Relaxed structures: AgCd

In AgCd, every Cd atom was replaced by Li, Zn or Tl. Each began in the structure of AgCd, and the atoms and the lattice relaxed within its symmetry.

AgCd (P4/mmm), relaxed in LDA:
{"group": "P4/mmm", "cell": {"a": 3.055, "c": 3.724}, "sites": [["Ag", "1d", 0.5, 0.5, 0.5], ["Cd", "1a", 0, 0, 0]]}

AgLi (P4/mmm), relaxed in LDA:
{"group": "P4/mmm", "cell": {"a": 3.08, "c": 2.987}, "sites": [["Ag", "1d", 0.5, 0.5, 0.5], ["Li", "1a", 0, 0, 0]]}

AgZn (P4/mmm), relaxed in LDA:
{"group": "P4/mmm", "cell": {"a": 3.112, "c": 3.006}, "sites": [["Ag", "1d", 0.5, 0.5, 0.5], ["Zn", "1a", 0, 0, 0]]}

AgTl (P4/mmm), held on the lattice of AgCd, relaxed in LDA:
{"group": "P4/mmm", "cell": {"a": 3.055, "c": 3.724}, "sites": [["Ag", "1d", 0.5, 0.5, 0.5], ["Tl", "1a", 0, 0, 0]]}
